Hf4CuZn3 (P4/mmm)

The starting structure is a calculated one from the Alexandria database (agm005987593).

We optimised the atoms and lattice with plane-wave r2SCAN, keeping the symmetry. We then ran the hybrid HSE06 on the result. For comparison we relaxed it with PBEsol and the machine-learned potential PET-OMAD-S.

Computing times, on virtual CPUs of a shared AMD EPYC server
Method | k-points | One run
r2SCAN | 11×11×3 | 55 s on 1 CPU
PBEsol | 11×11×3 | 48 s on 1 CPU
r2SCAN+D3(BJ) | 11×11×3 | 37 s on 1 CPU
HSE06 | 10×10×3 | 41 s on 8 CPUs
PET-OMAD-S | n/a | under 1 s on 1 CPU
One run is the wall time to compute the 8-atom cell from scratch, at fixed geometry with those k-points, plus any analysis of its bands, orbitals and charges, which differs between methods.

HSE06 tends to make a metal's bands too wide and its moments too large, so a GGA is often nearer to measurement. The density of states is a broadened average over interpolated bands, and can be 20% or more from the value at the Fermi level itself.

Property | r2SCAN | HSE06 | PBEsol | PET-OMAD-S
Formation energy (eV/atom) | −0.186 | n/a | −0.177 | −0.201
Volume per atom (Å³) | 17.41 | n/a | 17.05 | 17.13
Bulk modulus (GPa) | n/a | n/a | 130 | 120
Density of states at E_F (states/eV per atom) | 0.76 | 0.58 | 0.78 | n/a
Shear modulus (GPa) | n/a | n/a | 40 | 38
Debye temperature from elasticity (K) | n/a | n/a | 238 | 232
Highest phonon at Γ (cm⁻¹) | n/a | n/a | 174 | 173

It has no band gap in r2SCAN, and the states at the Fermi level are mainly Hf d. It has none in HSE06 either.

At 0 K, PBEsol finds no imaginary vibration at the zone centre.

The crystal is tetragonal (P4/mmm). Its primitive cell in extended XYZ format, in Å:
8
Lattice="3.2557 0 0 0 3.2557 0 0 0 13.1433" pbc="T T T"
Cu 1.628 1.628 0
Zn 1.628 1.628 6.572
Zn 1.628 1.628 3.246
Zn 1.628 1.628 9.898
Hf 0 0 1.59
Hf 0 0 11.553
Hf 0 0 4.913
Hf 0 0 8.231